Relaxed structures: TaSi2

In TaSi2, one Ta atom in 9 was replaced by Zr, Nb or Mo. All runs used one cell of 27 atoms, in which the atoms and the lattice relaxed.

Zr substituting for Ta in TaSi2 (P3112), 1 in 9, relaxed in PBEsol (VASP):
27
Lattice="4.7801 -0.0043 6.5919 -2.393 4.1448 6.5913 -2.3863 -4.1418 6.5919" pbc="T T T"
Ta -1.186 -2.072 4.399
Si 1.152 -0.664 4.4
Si -1.15 0.651 4.425
Si 0.005 -1.322 6.593
Ta -2.391 -0.011 6.597
Ta 2.389 0.002 6.597
Si -0.001 1.323 6.594
Si -1.228 -3.502 8.791
Ta 1.199 -2.075 8.787
Si 3.647 -0.688 8.786
Si -1.12 -0.647 8.789
Si 1.119 0.645 8.789
Ta -1.196 2.075 8.791
Si 1.242 -3.481 10.987
Ta -1.204 -2.067 10.981
Si -3.632 -0.652 11.012
Si 1.146 -0.663 10.984
Si -1.142 0.664 10.984
Ta 1.197 2.067 10.981
Si 2.4 -2.825 13.157
Si -0.011 -1.323 13.153
Ta -2.386 0.008 13.179
Si 0.002 1.328 13.178
Si 2.387 2.811 13.183
Zr 1.195 -2.075 15.381
Si -1.158 -0.641 15.383
Si 1.134 0.682 15.379

Nb substituting for Ta in TaSi2 (P3112), 1 in 9, relaxed in PBEsol (VASP):
27
Lattice="4.7635 0.0003 6.5617 -2.3815 4.1249 6.5618 -2.382 -4.1251 6.5617" pbc="T T T"
Ta -1.192 -2.062 4.373
Si 1.135 -0.658 4.373
Si -1.137 0.662 4.372
Si -0.002 -1.315 6.562
Ta -2.38 0.004 6.558
Ta 2.381 -0.005 6.556
Si 0.001 1.314 6.562
Si -2.38 2.811 6.562
Si -1.245 -3.466 8.75
Ta 1.191 -2.062 8.749
Si -1.14 -0.658 8.749
Si 3.625 -0.655 8.748
Si 1.141 0.659 8.749
Ta -1.19 2.062 8.749
Si 1.245 -3.467 10.936
Ta -1.186 -2.063 10.94
Si -3.626 -0.661 10.934
Si 1.138 -0.656 10.936
Si -1.14 0.656 10.936
Ta 1.186 2.064 10.942
Si 2.378 -2.809 13.125
Si 0.005 -1.316 13.126
Ta -2.382 -0.001 13.125
Si -0.002 1.312 13.125
Nb 1.191 -2.062 15.311
Si -1.137 -0.658 15.312
Si 1.139 0.656 15.31

Mo substituting for Ta in TaSi2 (P3112), 1 in 9, relaxed in PBEsol (VASP):
27
Lattice="4.752 0.008 6.548 -2.3699 4.1048 6.5486 -2.3829 -4.1114 6.548" pbc="T T T"
Ta -1.197 -2.058 4.349
Si -1.127 0.671 4.347
Si 1.126 -0.656 4.36
Si -0.013 -1.31 6.547
Ta -2.371 0.02 6.534
Ta 2.374 -0.013 6.527
Si 0.004 1.31 6.549
Si -2.364 2.801 6.549
Si -1.259 -3.441 8.738
Ta 1.183 -2.05 8.733
Si -1.15 -0.663 8.731
Si 3.609 -0.634 8.723
Si 1.152 0.666 8.731
Ta -1.185 2.051 8.729
Si 1.242 -3.447 10.913
Ta -1.169 -2.062 10.928
Si -3.617 -0.674 10.9
Si 1.136 -0.65 10.913
Si -1.142 0.645 10.915
Ta 1.176 2.064 10.935
Si 2.359 -2.786 13.11
Si 0.017 -1.31 13.115
Ta -2.381 -0.007 13.112
Si -0.006 1.304 13.102
Mo 1.182 -2.052 15.279
Si -1.129 -0.668 15.287
Si 1.142 0.639 15.272
